Crystal record: NaSr2InI5Br (P1)

NaSr2InI5Br was derived from NaSr2InBr6 (R3) by replacing 83.3% of the Br by I in an ordered pattern.

We optimised the atoms and lattice with plane-wave r2SCAN in our DFT code. We then ran the hybrid HSE06 (our DFT code) on the result. For comparison we relaxed it with PBEsol (our DFT code).

Computing times, on virtual CPUs of a shared AMD EPYC server
Method | k-points | One run
r2SCAN (our DFT code) | 4×4×4 | 3.2 min on 2 CPUs
PBEsol (our DFT code) | 4×4×4 | 2 min on 1 CPU
HSE06 (our DFT code) | 2×2×2 | 64 s on 1 CPU
One run is the wall time to compute the 10-atom cell from scratch, at fixed geometry with those k-points, plus any analysis of its bands, orbitals and charges, which differs between methods.

Spin-orbit coupling is left out of the properties listed below, though the crystal holds I. The formation energy's elemental references include the Br2 molecule and the I2 molecule.

data_NaSr2InI5Br
_symmetry_space_group_name_H-M 'P1'
_symmetry_Int_Tables_number 1
_cell_length_a 8.181
_cell_length_b 8.286
_cell_length_c 8.684
_cell_angle_alpha 91.54
_cell_angle_beta 116.57
_cell_angle_gamma 118.83
loop_
_atom_site_label
_atom_site_fract_x
_atom_site_fract_y
_atom_site_fract_z
Na1 0.9985 0.0037 0.9854
I1 0.1094 0.714 0.1999
I2 0.7978 0.0833 0.1942
I3 0.48 0.4015 0.1939
Br1 0.7701 0.1669 0.7055
I4 0.1181 0.9353 0.6942
I5 0.5179 0.5946 0.7067
Sr1 0.6088 0.814 0.4172
Sr2 0.627 0.3075 0.9171
In1 0.9945 0.4904 0.5191

Property | r2SCAN | HSE06 | PBEsol
Band gap (eV) | 3.61 | 4.01 | 3.14
Formation energy (eV/atom) | −1.750 | n/a | −1.562
Volume per atom (Å³) | 43.85 | n/a | 41.99
Mean static permittivity | 8.6 | n/a | 8.4
Bulk modulus (GPa) | n/a | n/a | 16

In r2SCAN the gap is nearly direct; the valence edge is mainly I p and In s. Local-orbital PBEsol in the program CP2K has no result, as its relaxation didn't settle in 14 steps.

At 0 K, r2SCAN finds no imaginary vibration at the zone centre.